Relaxed structures: Co3NiSi8

The amount of As in Co3NiSi8 was varied, by putting it in place of one Si atom in cells of 24 and 12 atoms. In each cell the atoms and the lattice relaxed.

Co3NiSi8 (Pm-3m), relaxed in LAK (VASP):
{"group": "Pm-3m", "cell": {"a": 5.354}, "sites": [["Co", "3c", 0, 0.5, 0.5], ["Ni", "1a", 0, 0, 0], ["Si", "8g", 0.2523, 0.2523, 0.2523]]}

As substituting for Si in Co3NiSi8 (Pm-3m), 6.25% As, relaxed in PBEsol (VASP):
{"group": "R3m", "cell": {"a": 7.552, "c": 18.527}, "sites": [["As", "3a", 0, 0, 0.625], ["Co", "9b", 0.0009, 0.5005, 0.5004], ["Co", "9b", 0.0013, 0.5006, 0.0002], ["Ni", "3a", 0, 0, 0.4982], ["Ni", "3a", 0, 0, 0.9998], ["Si", "3a", 0, 0, 0.1259], ["Si", "3a", 0, 0, 0.3735], ["Si", "3a", 0, 0, 0.8744], ["Si", "9b", 0.0088, 0.5044, 0.874], ["Si", "9b", 0.1678, 0.3357, 0.958], ["Si", "9b", 0.1683, 0.3365, 0.7104], ["Si", "9b", 0.1683, 0.3366, 0.458]]}

As substituting for Si in Co3NiSi8 (Pm-3m), 6.25% As, relaxed in LDA (CP2K):
{"group": "R3m", "cell": {"a": 7.492, "c": 18.385}, "sites": [["As", "3a", 0, 0, 0.6247], ["Co", "9b", 0.0011, 0.5005, 0.5004], ["Co", "9b", 0.0014, 0.5007, 0.0003], ["Ni", "3a", 0, 0, 0.4981], ["Ni", "3a", 0, 0, 0.9998], ["Si", "3a", 0, 0, 0.1258], ["Si", "3a", 0, 0, 0.3736], ["Si", "3a", 0, 0, 0.8745], ["Si", "9b", 0.0087, 0.5043, 0.874], ["Si", "9b", 0.1677, 0.3353, 0.9581], ["Si", "9b", 0.1682, 0.3364, 0.458], ["Si", "9b", 0.1683, 0.3367, 0.7104]]}

As substituting for Si in Co3NiSi8 (Pm-3m), 12.5% As, relaxed in PBEsol (VASP):
{"group": "R3m", "cell": {"a": 7.59, "c": 9.319}, "sites": [["As", "3a", 0, 0, 0.7497], ["Co", "9b", 0.0036, 0.5018, 0.9987], ["Ni", "3a", 0, 0, 0.0043], ["Si", "3a", 0, 0, 0.2523], ["Si", "9b", 0.0031, 0.5016, 0.2486], ["Si", "9b", 0.1681, 0.3363, 0.0839]]}

As substituting for Si in Co3NiSi8 (Pm-3m), 12.5% As, relaxed in LAK (VASP):
{"group": "R3m", "cell": {"a": 7.634, "c": 9.369}, "sites": [["As", "3a", 0, 0, 0.7497], ["Co", "9b", 0.002, 0.501, 0.9988], ["Ni", "3a", 0, 0, 0.0039], ["Si", "3a", 0, 0, 0.2528], ["Si", "9b", 0.0032, 0.5016, 0.2486], ["Si", "9b", 0.1683, 0.3367, 0.0839]]}

As substituting for Si in Co3NiSi8 (Pm-3m), 12.5% As, relaxed in LDA (CP2K):
{"group": "R3m", "cell": {"a": 7.533, "c": 9.244}, "sites": [["As", "3a", 0, 0, 0.7502], ["Co", "9b", 0.0038, 0.5019, 0.9986], ["Ni", "3a", 0, 0, 0.0046], ["Si", "3a", 0, 0, 0.2522], ["Si", "9b", 0.0031, 0.5016, 0.2487], ["Si", "9b", 0.168, 0.3359, 0.0837]]}
